Relaxed structures from a DFT study of interstitial Ru in TeO2 (P41212)

They can include metastable forms and reference structures, such as a clean host or a free molecule. Learned potentials proposed many of the starting structures, and made any amorphous part.

A periodic cell (O32RuTe16, charge +2), relaxed in r2SCAN:
49
Lattice="-9.6885 0 0 0 -9.6885 0 -4.8443 -4.8443 7.7035" pbc="T T T"
O -3.129 -1.262 0.431
Ru -7.016 -9.523 0.452
O -7.958 -5.994 0.481
O -3.112 -6.049 0.468
O -8.173 -1.463 0.647
O -8.764 -8.703 1.22
O -4.021 -8.53 1.423
O -4.141 -3.63 1.417
O -9.09 -3.73 1.521
Te -7.39 -6.997 1.977
Te -2.568 -7.042 1.971
Te -2.62 -2.331 1.963
Te -7.55 -2.545 2.073
O -11.034 -10.344 2.422
O -6.296 -10.285 2.388
O -11.171 -5.376 2.516
O -6.209 -5.381 2.516
O -3.837 -11.412 3.249
O -8.782 -6.616 3.191
O -3.846 -6.613 3.302
O -8.627 -11.576 3.477
Te -5.057 -9.731 3.732
Te -9.891 -9.807 3.797
Te -4.939 -4.916 3.842
Te -9.898 -4.962 3.853
O -11.433 -8.496 4.331
O -6.578 -8.355 4.296
O -6.561 -3.537 4.302
O -11.43 -3.555 4.389
O -5.625 -10.795 5.19
O -10.436 -10.837 5.317
O -10.389 -6.091 5.272
O -5.507 -5.866 5.375
Te -7.124 -12.123 5.703
Te -11.939 -12.086 5.777
Te -11.952 -7.413 5.798
Te -7.169 -7.433 5.821
O -13.245 -9.019 6.303
O -8.379 -9.022 6.258
O -8.3 -4.16 6.26
O -13.056 -4.397 6.468
O -5.819 -12.729 7.017
O -10.843 -12.627 7.234
O -10.793 -7.96 7.179
O -5.98 -7.941 7.187
Te -4.966 -4.743 7.504
Te -9.361 -14.437 7.671
Te -14.402 -9.582 7.662
Te -9.538 -9.555 7.675

A periodic cell (O32RuTe16, charge +2, atomic moments summing to 1.9 μB), relaxed in r2SCAN:
49
Lattice="-9.6885 0 0 0 -9.6885 0 -4.8443 -4.8443 7.7035" pbc="T T T"
O -3.003 -1.288 0.449
O -7.989 -6.028 0.497
O -3.13 -6.031 0.463
Ru -7.041 -9.398 0.59
O -8.169 -1.348 0.688
O -3.993 -8.547 1.354
O -9.074 -3.698 1.449
O -4.169 -3.617 1.421
O -9.155 -8.575 1.459
Te -2.571 -7.068 1.933
Te -7.466 -7.012 2.007
Te -7.528 -2.556 2.021
Te -2.589 -2.368 1.981
O -6.192 -10.331 2.34
O -11.036 -10.41 2.475
O -6.222 -5.468 2.481
O -11.147 -5.398 2.494
O -3.804 -11.43 3.272
O -3.84 -6.654 3.275
O -8.728 -6.57 3.314
O -8.583 -11.589 3.434
Te -5.002 -9.761 3.721
Te -9.864 -9.816 3.796
Te -4.961 -4.973 3.823
Te -9.937 -4.929 3.858
O -6.579 -8.371 4.242
O -11.393 -8.492 4.325
O -6.522 -3.535 4.254
O -11.522 -3.581 4.38
O -5.597 -10.789 5.177
O -10.4 -10.891 5.303
O -10.44 -6.031 5.291
O -5.52 -5.931 5.331
Te -7.145 -12.137 5.652
Te -11.935 -12.084 5.78
Te -11.961 -7.426 5.783
Te -7.127 -7.42 5.771
O -8.223 -4.163 6.205
O -13.198 -9.068 6.286
O -8.373 -9.005 6.257
O -13.134 -4.243 6.649
O -5.885 -12.646 7.034
O -5.925 -7.968 7.115
O -10.785 -12.765 7.154
O -10.807 -7.918 7.184
Te -14.417 -9.585 7.616
Te -9.294 -4.816 7.615
Te -5.045 -14.305 7.65
Te -9.526 -9.54 7.665

A periodic cell (O32RuTe16, charge +4, atomic moments summing to 1.9 μB), relaxed in r2SCAN:
49
Lattice="-9.6885 0 0 0 -9.6885 0 -4.8443 -4.8443 7.7035" pbc="T T T"
O -7.971 -1.249 0.431
O -3.041 -1.23 0.393
O -8.084 -6.129 0.464
O -3.326 -6.263 0.755
O -4.049 -8.7 1.28
O -4.182 -3.509 1.304
Ru -4.977 -7.015 1.415
O -9.023 -3.636 1.416
O -9.058 -8.592 1.458
Te -7.721 -7.254 1.913
Te -7.447 -2.313 1.896
Te -2.591 -2.312 1.925
Te -2.165 -7.201 2.246
O -6.24 -10.364 2.423
O -5.977 -5.502 2.372
O -11.071 -10.359 2.478
O -11.236 -5.444 2.729
O -3.901 -6.891 3.089
O -8.631 -11.511 3.329
O -3.796 -11.535 3.286
O -8.759 -6.64 3.318
Te -9.77 -9.926 3.762
Te -5.021 -9.892 3.785
Te -4.978 -4.777 3.861
Te -9.846 -4.834 3.976
O -11.505 -8.149 4.162
O -6.521 -8.442 4.271
O -6.54 -3.64 4.27
O -11.281 -3.499 4.508
O -5.573 -10.944 5.263
O -5.411 -5.945 5.255
O -10.404 -10.716 5.35
O -10.381 -5.958 5.376
Te -7.047 -7.346 5.696
Te -7.074 -12.261 5.792
Te -12.105 -7.27 5.755
Te -11.922 -12.119 5.929
O -8.412 -4.279 6.139
O -13.137 -8.978 6.26
O -8.26 -8.956 6.252
O -13.111 -4.105 6.376
O -10.815 -7.833 7.051
O -5.862 -7.83 7.093
O -5.942 -12.839 7.152
O -10.68 -12.63 7.342
Te -9.601 -9.314 7.502
Te -9.459 -5.002 7.527
Te -14.409 -9.44 7.603
Te -14.379 -4.788 7.584

A periodic cell (O32RuTe16), relaxed in r2SCAN:
49
Lattice="-9.6885 0 0 0 -9.6885 0 -4.8443 -4.8443 7.7035" pbc="T T T"
Te -9.489 -4.745 0.072
O -2.765 -5.785 0.459
O -7.942 -1.123 0.463
Ru -5.917 -6.685 0.744
O -3.177 -1.045 0.651
O -8.044 -6.156 0.847
O -4.258 -8.051 1.053
O -9.289 -8.512 1.323
O -8.921 -3.568 1.441
O -4.203 -3.594 1.414
Te -2.435 -7.013 1.841
Te -7.393 -2.251 1.876
Te -2.594 -2.285 1.987
Te -7.731 -7.552 2.22
O -6.087 -10.226 2.427
O -11.045 -10.385 2.466
O -10.79 -5.591 2.465
O -6.148 -5.73 2.606
O -3.598 -6.517 3.241
O -8.507 -11.374 3.285
O -3.764 -11.478 3.379
Te -9.859 -9.807 3.801
O -8.58 -6.516 3.756
Te -4.91 -4.987 3.782
Te -4.984 -9.806 3.881
Te -9.781 -4.972 3.956
O -6.609 -3.658 4.244
O -11.584 -3.554 4.163
O -11.385 -8.455 4.345
O -6.42 -8.401 4.396
O -10.387 -10.938 5.183
O -5.613 -10.914 5.268
O -5.34 -6.013 5.306
O -10.59 -5.884 5.41
Te -12.06 -12.182 5.63
Te -7.17 -12.292 5.674
Te -11.982 -7.436 5.815
Te -7.028 -7.361 5.848
O -8.336 -8.868 6.178
O -8.385 -4.347 6.191
O -13.27 -4.103 6.261
O -13.125 -9.161 6.391
O -10.788 -12.868 6.858
O -6.056 -12.875 7.073
O -5.867 -7.977 7.21
O -10.791 -7.945 7.179
Te -4.795 -4.778 7.522
Te -9.54 -14.428 7.63
Te -9.437 -9.552 7.64

A periodic cell (O32RuTe16, charge -2), relaxed in r2SCAN:
49
Lattice="-9.6885 0 0 0 -9.6885 0 -4.8443 -4.8443 7.7035" pbc="T T T"
Te -9.58 -4.769 0.05
O -7.784 -1.38 0.32
O -2.709 -1.27 0.391
O -3.183 -6.244 0.527
O -8.457 -6.216 0.982
O -3.96 -3.699 1.254
O -9.061 -3.614 1.457
O -3.956 -8.745 1.568
Te -7.44 -2.318 1.891
Te -2.445 -2.342 1.886
Te -2.558 -7.213 2.039
O -9.277 -8.599 2.119
O -6.313 -10.244 2.386
Te -7.628 -7.249 2.472
O -11.032 -5.472 2.521
O -6.412 -5.677 2.635
O -11.188 -10.382 2.697
O -4.023 -1.802 2.855
O -8.654 -11.424 3.204
O -3.769 -6.682 3.354
Te -4.983 -9.895 3.659
Te -9.793 -9.696 3.767
O -8.72 -6.582 3.85
Te -5.07 -4.915 3.869
Te -10.043 -4.804 3.97
O -11.463 -3.374 4.14
O -6.653 -8.318 4.227
O -11.384 -8.346 4.316
O -6.611 -3.619 4.34
O -5.639 -10.889 5.115
O -5.602 -6.06 5.28
Te -12.233 -11.725 5.37
O -10.505 -10.81 5.363
O -10.77 -5.77 5.416
O -4.005 -4.076 5.473
Te -7.139 -12.269 5.826
Te -7.079 -7.325 5.827
Te -11.993 -7.432 5.864
O -8.188 -9.216 6.291
O -8.026 -4.36 6.366
O -12.995 -9.266 6.56
O -10.269 -13.044 7.05
O -10.598 -7.962 7.003
O -5.763 -7.997 6.977
O -5.872 -12.562 7.201
Te -13.955 -13.927 7.433
Te -9.444 -9.649 7.598
Ru -12.015 -12.434 7.654
Te -9.311 -4.87 7.691

A periodic cell (O32RuTe16, charge -1, atomic moments summing to 0.9 μB), relaxed in r2SCAN:
49
Lattice="-9.6885 0 0 0 -9.6885 0 -4.8443 -4.8443 7.7035" pbc="T T T"
Te -9.567 -4.758 0.016
Te -4.444 -0.044 0.005
O -7.836 -1.249 0.33
O -2.699 -1.252 0.407
O -3.193 -6.216 0.524
O -8.321 -6.241 0.91
O -3.989 -3.679 1.273
O -8.993 -3.612 1.401
O -3.985 -8.704 1.554
Te -7.429 -2.255 1.862
Te -2.451 -2.348 1.896
Te -2.556 -7.184 2.029
O -9.271 -8.603 2.101
O -6.307 -10.201 2.381
Te -7.572 -7.252 2.511
O -11.006 -5.469 2.493
O -11.186 -10.388 2.698
O -6.35 -5.697 2.652
O -4.017 -11.466 2.862
O -8.645 -11.425 3.198
O -3.743 -6.666 3.38
Te -4.973 -9.878 3.657
Te -9.793 -9.702 3.763
O -8.709 -6.554 3.827
Te -5.036 -4.943 3.92
Te -10.031 -4.808 3.957
O -11.504 -3.388 4.136
O -6.686 -8.315 4.244
O -11.369 -8.348 4.303
O -6.583 -3.626 4.353
O -5.637 -10.878 5.111
Te -12.235 -11.721 5.342
O -5.619 -6.089 5.311
O -10.511 -10.821 5.362
O -10.737 -5.797 5.395
O -3.939 -4.225 5.587
Te -7.119 -12.252 5.809
Te -11.989 -7.42 5.826
Te -7.12 -7.332 5.85
O -8.239 -9.192 6.284
O -8.047 -4.329 6.376
O -13.034 -9.269 6.471
O -10.352 -13.119 7.01
O -10.659 -7.951 7.043
O -5.811 -8.027 7.007
O -5.849 -12.556 7.194
Te -14.078 -14.021 7.506
Te -9.467 -9.628 7.617
Ru -12.023 -12.481 7.657

A periodic cell (O32RuTe16, charge +1, atomic moments summing to 0.9 μB), relaxed in r2SCAN:
49
Lattice="-9.6885 0 0 0 -9.6885 0 -4.8443 -4.8443 7.7035" pbc="T T T"
Te -9.506 -4.71 0.032
O -2.832 -5.75 0.479
O -7.954 -1.085 0.489
O -3.123 -1.034 0.645
Ru -5.821 -6.73 0.711
O -7.963 -6.13 0.778
O -4.23 -8.081 1.011
O -9.287 -8.444 1.383
O -8.926 -3.558 1.411
O -4.213 -3.528 1.45
Te -2.443 -6.998 1.847
Te -7.398 -2.237 1.881
Te -2.56 -2.258 2.004
Te -7.745 -7.429 2.194
O -6.079 -10.238 2.412
O -10.808 -5.572 2.442
O -11 -10.377 2.467
O -6.116 -5.766 2.588
O -8.505 -11.399 3.309
O -3.599 -6.539 3.262
O -3.712 -11.436 3.406
O -8.615 -6.548 3.698
Te -9.844 -9.824 3.839
Te -4.921 -5.009 3.815
Te -5 -9.807 3.875
Te -9.825 -4.944 3.945
O -11.58 -3.578 4.175
O -11.372 -8.458 4.337
O -6.594 -3.694 4.253
O -6.528 -8.45 4.382
O -10.398 -10.955 5.21
O -5.603 -10.931 5.262
O -5.379 -6.073 5.316
O -10.574 -5.899 5.391
Te -12.072 -12.201 5.639
Te -7.153 -12.304 5.673
Te -11.983 -7.444 5.8
Te -7.03 -7.356 5.825
O -8.373 -8.909 6.227
O -8.381 -4.376 6.153
O -13.144 -9.147 6.345
O -13.305 -4.118 6.258
O -10.811 -12.914 6.876
O -6.062 -12.858 7.103
O -5.88 -7.984 7.192
O -10.799 -7.948 7.183
Te -4.789 -14.434 7.583
Te -9.503 -4.799 7.605
Te -9.429 -9.482 7.687

A periodic cell (O32RuTe16, charge +3, atomic moments summing to 1 μB), relaxed in r2SCAN:
49
Lattice="-9.6885 0 0 0 -9.6885 0 -4.8443 -4.8443 7.7035" pbc="T T T"
O -3.057 -1.261 0.386
O -7.965 -1.236 0.442
O -8.086 -6.122 0.46
O -3.342 -6.276 0.721
O -4.034 -8.713 1.303
O -4.186 -3.538 1.34
O -9.041 -8.57 1.443
Ru -5.04 -7.04 1.446
O -9.001 -3.635 1.414
Te -7.689 -7.232 1.912
Te -7.434 -2.301 1.901
Te -2.596 -2.318 1.923
Te -2.227 -7.149 2.182
O -6.234 -10.35 2.435
O -6.063 -5.499 2.427
O -11.057 -10.36 2.454
O -11.189 -5.413 2.666
O -3.878 -6.827 3.131
O -8.626 -11.494 3.32
O -3.79 -11.511 3.28
O -8.747 -6.633 3.312
Te -9.785 -9.901 3.754
Te -5.016 -9.871 3.796
Te -4.991 -4.802 3.857
Te -9.836 -4.837 3.951
O -11.476 -8.184 4.168
O -6.525 -8.446 4.301
O -6.556 -3.63 4.278
O -11.3 -3.513 4.468
O -5.567 -10.934 5.263
O -10.393 -10.736 5.326
O -10.382 -5.958 5.347
O -5.438 -5.94 5.28
Te -7.055 -7.353 5.725
Te -12.064 -7.29 5.741
Te -7.084 -12.262 5.793
Te -11.921 -12.135 5.901
O -8.404 -4.272 6.159
O -13.143 -8.99 6.258
O -8.232 -8.977 6.302
O -13.127 -4.116 6.354
O -5.938 -12.831 7.149
O -10.794 -7.851 7.051
O -5.854 -7.823 7.113
O -10.705 -12.67 7.294
Te -9.584 -9.365 7.539
Te -14.399 -9.448 7.607
Te -9.469 -4.97 7.552
Te -14.376 -4.779 7.586

A periodic cell (O32RuTe16, charge +5, atomic moments summing to 0.9 μB), relaxed in r2SCAN:
49
Lattice="-9.6885 0 0 0 -9.6885 0 -4.8443 -4.8443 7.7035" pbc="T T T"
O -8.086 -6.137 0.42
O -7.965 -1.322 0.38
O -3.161 -1.168 0.365
O -3.238 -6.344 0.725
O -4.141 -3.568 1.253
O -9.094 -8.645 1.4
O -9.055 -3.68 1.425
O -4.372 -8.773 1.468
Ru -4.757 -7.034 1.453
Te -7.784 -7.295 1.875
Te -7.461 -2.348 1.892
Te -2.641 -2.274 1.863
Te -1.916 -7.141 2.434
O -5.827 -5.674 2.357
O -6.348 -10.41 2.487
O -11.155 -10.31 2.516
O -11.247 -5.33 2.883
O -3.718 -6.872 3.106
O -3.879 -11.578 3.225
O -8.954 -6.648 3.178
O -8.709 -11.586 3.294
Te -9.763 -9.956 3.728
Te -5.037 -9.938 3.762
Te -4.902 -4.789 3.877
Te -9.778 -4.704 4.026
O -6.493 -8.431 4.248
O -11.395 -8.057 4.239
O -6.514 -3.712 4.263
O -11.202 -3.414 4.521
O -5.315 -5.976 5.249
O -5.537 -10.976 5.273
O -10.412 -10.65 5.362
O -10.316 -5.832 5.473
Te -7.034 -7.357 5.674
Te -7.037 -12.263 5.756
Te -12.178 -7.256 5.833
Te -11.906 -12.072 5.949
O -8.281 -8.92 6.185
O -8.467 -4.199 6.186
O -13.115 -8.956 6.281
O -13.11 -4.11 6.334
O -5.947 -12.869 7.133
O -10.801 -7.769 7.066
O -5.88 -7.844 7.092
O -10.682 -12.593 7.347
Te -9.627 -9.288 7.427
Te -9.625 -5.024 7.406
Te -14.409 -4.803 7.516
Te -14.425 -9.464 7.607

A periodic cell (O32RuTe16, charge -1, atomic moments summing to 0.8 μB), relaxed in r2SCAN:
49
Lattice="-9.6885 0 0 0 -9.6885 0 -4.8443 -4.8443 7.7035" pbc="T T T"
Te -4.446 -4.531 0.17
Ru -5.751 -6.681 0.628
O -7.787 -6.039 0.577
O -7.993 -1.067 0.562
O -2.645 -5.707 0.656
O -3.291 -1.033 0.748
O -4.186 -8.031 0.984
O -9.254 -8.386 1.158
O -8.984 -3.535 1.392
Te -7.423 -2.254 1.905
Te -7.751 -7.356 2.012
Te -2.337 -7.036 1.952
O -4.586 -3.833 2.042
Te -2.476 -2.179 2.093
O -10.845 -10.564 2.334
O -5.975 -10.294 2.375
O -6.113 -5.883 2.543
O -10.545 -5.863 2.633
O -3.547 -6.507 3.292
O -8.39 -11.333 3.42
O -3.558 -11.263 3.533
Te -4.964 -4.963 3.725
Te -5.029 -9.711 3.873
Te -9.673 -9.697 3.986
Te -9.69 -5.012 4.141
O -11.595 -3.552 4.087
O -6.547 -8.391 4.204
O -8.41 -6.448 4.21
O -6.657 -3.646 4.172
O -11.313 -8.365 4.412
O -10.529 -10.944 5.081
O -5.672 -10.876 5.228
O -5.723 -6.097 5.281
Te -12.091 -12.147 5.535
O -8.624 -9.288 5.547
O -10.666 -5.815 5.541
Te -7.187 -12.27 5.624
Te -7.176 -7.363 5.689
Te -12.028 -7.419 5.868
O -8.419 -4.41 6.191
O -13.264 -4.224 6.203
O -13.193 -9.143 6.269
O -10.771 -12.811 6.782
O -6.058 -12.898 6.976
O -5.935 -8.18 7.058
O -10.92 -7.916 7.303
Te -4.792 -4.788 7.495
Te -9.563 -14.451 7.669
Te -14.392 -9.54 7.687

A periodic cell (O32RuTe16, charge -3, atomic moments summing to 0.8 μB), relaxed in r2SCAN:
49
Lattice="-9.6885 0 0 0 -9.6885 0 -4.8443 -4.8443 7.7035" pbc="T T T"
Te -4.51 -0.003 0.002
Te -9.554 -4.739 0.114
O -7.692 -1.433 0.346
O -2.854 -1.322 0.371
O -3.183 -6.26 0.505
O -8.444 -6.225 0.977
O -4.021 -3.795 1.283
O -8.983 -3.656 1.541
O -3.956 -8.727 1.568
O -9.392 -8.62 1.944
Te -2.499 -2.383 1.901
Te -2.554 -7.2 2.031
Te -7.378 -2.294 1.956
Te -7.626 -7.319 2.411
O -6.342 -10.225 2.522
O -11.059 -5.433 2.487
O -11.269 -10.369 2.65
O -6.357 -5.75 2.588
O -4.099 -1.862 2.794
O -8.688 -11.397 3.186
O -3.755 -6.647 3.353
Te -9.841 -9.678 3.681
Te -4.96 -9.935 3.778
O -8.837 -6.434 3.812
Te -5.062 -4.919 3.842
Te -10 -4.848 3.948
O -11.584 -3.233 3.997
O -11.401 -8.303 4.284
O -6.676 -3.681 4.325
O -6.308 -8.468 4.484
O -5.606 -11.021 5.176
Te -12.277 -11.671 5.306
O -10.495 -10.744 5.256
O -5.538 -6.031 5.298
O -10.895 -5.691 5.404
O -4.045 -3.952 5.433
Te -7.158 -12.335 5.836
Te -11.971 -7.4 5.861
Te -6.951 -7.367 5.873
O -8.117 -9.21 6.322
O -8.06 -4.426 6.345
O -13.001 -9.23 6.602
O -10.535 -7.959 6.931
O -10.224 -12.981 7.017
O -5.935 -12.657 7.242
O -5.705 -7.862 7.184
Te -13.909 -13.905 7.44
Ru -11.968 -12.408 7.635
Te -9.432 -9.683 7.56

A periodic cell (O32RuTe16, charge -4), relaxed in r2SCAN:
49
Lattice="-9.6885 0 0 0 -9.6885 0 -4.8443 -4.8443 7.7035" pbc="T T T"
Te -4.718 -0.102 0.018
O -6.358 -3.423 0.111
Te -4.877 -4.604 0.385
O -7.794 -1.115 0.646
O -3.544 -1.469 0.731
O -9.388 -3.236 1.068
O -8.855 -8.111 1.29
Ru -5.401 -6.752 1.432
Te -7.838 -6.441 1.464
O -4.495 -8.797 1.622
Te -2.695 -7.048 1.731
Te -7.57 -2.445 1.939
O -10.888 -5.7 2.127
O -4.233 -3.809 2.059
Te -2.575 -2.413 2.145
O -5.992 -10.901 2.465
O -11.144 -10.473 2.552
O -8.641 -11.403 3.353
O -8.444 -6.741 3.446
O -5.673 -6.126 3.391
Te -9.875 -4.91 3.549
O -3.61 -11.539 3.637
Te -5.04 -9.929 3.753
Te -9.855 -9.717 3.823
O -11.243 -3.622 3.797
O -6.68 -8.69 3.892
O -3.189 -6.439 4.048
Te -4.718 -4.813 4.296
O -11.478 -8.55 4.402
O -6.459 -3.821 4.401
Te -7.42 -7.388 5.065
O -10.384 -5.833 5.105
O -5.718 -10.787 5.308
O -10.257 -10.732 5.359
O -8.877 -8.454 5.492
Te -12.06 -7.223 5.578
Te -7.095 -12.323 5.873
Te -11.736 -12.145 5.929
O -4.001 -8.462 5.928
O -5.039 -5.739 5.957
O -12.757 -4.158 6.597
O -8.073 -4.356 6.714
O -5.554 -12.854 6.823
O -6.569 -8.257 6.926
O -12.666 -10.967 7.052
O -10.338 -12.585 7.207
Te -5.048 -9.234 7.329
O -7.373 -11.211 7.608
Te -14.239 -14.357 7.686

A periodic cell (O32RuTe16, charge +2), relaxed in r2SCAN:
49
Lattice="-9.6885 0 0 0 -9.6885 0 -4.8443 -4.8443 7.7035" pbc="T T T"
O -3.023 -1.311 0.398
O -8.087 -6.113 0.513
O -7.968 -1.218 0.498
O -3.357 -6.282 0.722
O -3.958 -8.733 1.293
O -9 -3.628 1.45
O -4.145 -3.562 1.444
O -8.97 -8.539 1.488
Ru -5.096 -7.101 1.496
Te -7.419 -2.296 1.949
Te -7.591 -7.186 1.963
Te -2.55 -2.317 1.969
Te -2.291 -7.14 2.124
O -6.181 -10.368 2.45
O -10.985 -10.344 2.448
O -6.102 -5.345 2.391
O -11.144 -5.416 2.608
O -3.885 -6.81 3.168
O -3.72 -11.462 3.322
O -8.588 -11.471 3.362
O -8.664 -6.605 3.366
Te -9.78 -9.858 3.808
Te -5.012 -9.838 3.825
Te -9.837 -4.858 3.931
Te -5.013 -4.809 3.853
O -11.427 -8.304 4.257
O -6.527 -3.572 4.304
O -6.558 -8.504 4.357
O -11.331 -3.529 4.455
O -5.513 -5.969 5.242
O -5.526 -10.922 5.291
O -10.366 -10.785 5.331
O -10.382 -5.975 5.325
Te -7.07 -12.234 5.83
Te -7.053 -7.375 5.775
Te -12.009 -7.347 5.775
Te -11.892 -12.147 5.913
O -8.328 -4.291 6.157
O -13.102 -9.028 6.327
O -8.176 -9.021 6.427
O -13.122 -4.126 6.374
O -10.751 -7.833 7.113
O -5.789 -7.809 7.118
O -5.927 -12.793 7.199
O -10.665 -12.7 7.271
Te -9.558 -9.406 7.648
Te -9.405 -4.962 7.559
Te -14.331 -14.443 7.657
Te -14.386 -9.468 7.653

A periodic cell (O32RuTe16, charge +5, net moment 1 μB), relaxed in HSE06:
49
Lattice="-9.6885 0 0 0 -9.6885 0 -4.8443 -4.8443 7.7035" pbc="T T T"
O -8.118 -6.137 0.424
O -7.98 -1.319 0.395
O -3.175 -1.167 0.376
O -3.259 -6.352 0.744
O -4.133 -3.563 1.244
O -9.093 -8.647 1.396
O -9.051 -3.677 1.411
O -4.396 -8.753 1.472
Ru -4.737 -7.043 1.458
Te -7.812 -7.283 1.87
Te -7.477 -2.342 1.888
Te -2.652 -2.263 1.863
O -5.798 -5.7 2.331
O -6.354 -10.43 2.492
O -11.157 -10.322 2.523
Te -1.918 -7.14 2.455
O -11.248 -5.333 2.892
O -3.72 -6.886 3.084
O -3.879 -11.57 3.22
O -8.963 -6.645 3.173
O -8.711 -11.583 3.291
Te -9.769 -9.981 3.724
Te -5.057 -9.957 3.762
Te -4.912 -4.811 3.861
Te -9.794 -4.722 4.035
O -11.396 -8.034 4.249
O -6.494 -8.44 4.253
O -6.499 -3.725 4.255
O -11.184 -3.406 4.538
O -5.315 -5.988 5.225
O -5.549 -10.985 5.266
O -10.413 -10.648 5.356
O -10.315 -5.823 5.484
Te -7.017 -12.282 5.743
Te -7.022 -7.371 5.666
Te -12.165 -7.258 5.844
Te -11.879 -12.071 5.965
O -8.287 -8.903 6.183
O -8.462 -4.181 6.206
O -13.12 -8.932 6.275
O -13.097 -4.095 6.34
O -5.94 -12.883 7.116
O -10.8 -7.778 7.064
O -5.881 -7.847 7.083
O -10.674 -12.569 7.375
Te -9.616 -9.273 7.426
Te -9.606 -5.01 7.413
Te -14.387 -4.787 7.509
Te -14.419 -9.445 7.598

A periodic cell (O32RuTe16, charge +4, net moment 2 μB), relaxed in HSE06:
49
Lattice="-9.6885 0 0 0 -9.6885 0 -4.8443 -4.8443 7.7035" pbc="T T T"
O -7.985 -1.235 0.443
O -3.047 -1.229 0.399
O -8.105 -6.128 0.471
O -3.351 -6.284 0.795
O -4.079 -8.698 1.296
O -4.174 -3.499 1.294
O -9.065 -8.588 1.45
Ru -4.963 -7.031 1.437
O -9.016 -3.624 1.401
Te -7.745 -7.249 1.905
Te -7.461 -2.299 1.89
Te -2.6 -2.305 1.926
Te -2.173 -7.197 2.26
O -5.943 -5.517 2.34
O -6.242 -10.384 2.431
O -11.067 -10.378 2.479
O -11.232 -5.45 2.738
O -3.906 -6.911 3.078
O -8.63 -11.502 3.325
O -3.793 -11.526 3.28
O -8.754 -6.633 3.308
Te -9.777 -9.945 3.757
Te -5.036 -9.912 3.786
Te -4.99 -4.793 3.846
Te -9.862 -4.849 3.988
O -11.498 -8.131 4.169
O -6.517 -8.453 4.275
O -6.529 -3.648 4.255
O -11.262 -3.495 4.533
O -5.422 -5.954 5.229
O -5.584 -10.953 5.255
O -10.406 -10.715 5.341
O -10.389 -5.959 5.382
Te -7.035 -7.361 5.686
Te -7.06 -12.276 5.773
Te -12.089 -7.275 5.757
Te -11.896 -12.115 5.948
O -8.413 -4.262 6.151
O -13.133 -8.959 6.258
O -8.262 -8.942 6.256
O -13.11 -4.086 6.376
O -10.81 -7.841 7.048
O -5.949 -12.855 7.134
O -5.86 -7.835 7.081
O -10.683 -12.604 7.374
Te -9.592 -9.295 7.501
Te -9.439 -4.992 7.535
Te -14.395 -9.419 7.595
Te -14.364 -4.771 7.576

A periodic cell (O32RuTe16, charge +3, net moment 1 μB), relaxed in HSE06:
49
Lattice="-9.6885 0 0 0 -9.6885 0 -4.8443 -4.8443 7.7035" pbc="T T T"
O -3.065 -1.26 0.394
O -8.1 -6.12 0.471
O -7.976 -1.225 0.454
O -3.35 -6.293 0.738
O -4.053 -8.705 1.311
O -4.173 -3.533 1.335
O -9.033 -8.566 1.44
O -8.997 -3.624 1.403
Ru -5.029 -7.046 1.455
Te -7.706 -7.223 1.908
Te -7.454 -2.284 1.903
Te -2.601 -2.307 1.927
Te -2.249 -7.14 2.172
O -6.233 -10.367 2.44
O -6.05 -5.507 2.401
O -11.052 -10.376 2.455
O -11.185 -5.422 2.659
O -3.887 -6.828 3.117
O -8.629 -11.477 3.319
O -3.786 -11.5 3.276
O -8.739 -6.631 3.306
Te -9.8 -9.909 3.755
Te -5.034 -9.89 3.798
Te -5.015 -4.817 3.844
Te -9.859 -4.86 3.954
O -11.471 -8.194 4.181
O -6.52 -8.452 4.305
O -6.548 -3.633 4.274
O -11.282 -3.509 4.486
O -5.578 -10.941 5.258
O -10.399 -10.734 5.321
O -10.395 -5.963 5.346
O -5.452 -5.948 5.258
Te -7.04 -7.363 5.719
Te -12.045 -7.314 5.737
Te -7.072 -12.273 5.786
Te -11.895 -12.136 5.916
O -8.399 -4.254 6.172
O -13.143 -8.981 6.264
O -8.235 -8.964 6.304
O -13.123 -4.101 6.353
O -5.94 -12.845 7.138
O -10.787 -7.867 7.051
O -5.852 -7.829 7.104
O -10.706 -12.653 7.319
Te -9.572 -9.343 7.539
Te -14.354 -14.45 7.584
Te -14.39 -9.432 7.606
Te -9.446 -4.957 7.559

A periodic cell (O32RuTe16, charge +2), relaxed in HSE06:
49
Lattice="-9.6885 0 0 0 -9.6885 0 -4.8443 -4.8443 7.7035" pbc="T T T"
Ru -7.024 -9.523 0.44
O -3.144 -1.263 0.436
O -7.972 -5.985 0.488
O -3.119 -6.045 0.481
O -8.157 -1.463 0.635
O -8.749 -8.702 1.207
O -4.01 -8.535 1.414
O -4.134 -3.628 1.413
O -9.081 -3.731 1.518
Te -7.41 -6.973 1.978
Te -2.579 -7.028 1.975
Te -2.641 -2.314 1.967
Te -7.571 -2.527 2.064
O -11.036 -10.361 2.436
O -6.286 -10.274 2.357
O -11.175 -5.383 2.525
O -6.227 -5.404 2.517
O -8.774 -6.594 3.194
O -3.839 -11.4 3.251
O -3.854 -6.607 3.294
O -8.629 -11.553 3.463
Te -5.08 -9.738 3.715
Te -9.905 -9.824 3.806
Te -4.965 -4.942 3.843
Te -9.914 -4.967 3.857
O -11.421 -8.498 4.339
O -6.575 -8.358 4.3
O -6.553 -3.546 4.303
O -11.42 -3.555 4.403
O -5.643 -10.794 5.169
O -10.442 -10.843 5.322
O -10.396 -6.09 5.265
O -5.519 -5.877 5.364
Te -7.099 -12.145 5.698
Te -11.917 -12.103 5.793
Te -11.933 -7.427 5.8
Te -7.155 -7.446 5.82
O -13.243 -9.006 6.312
O -8.372 -9.012 6.265
O -8.301 -4.157 6.27
O -13.054 -4.384 6.467
O -5.824 -12.731 7.022
O -10.785 -7.977 7.173
O -5.979 -7.956 7.182
O -10.849 -12.64 7.258
Te -4.935 -14.408 7.509
Te -9.342 -14.432 7.674
Te -14.393 -9.569 7.661
Te -9.519 -9.543 7.676
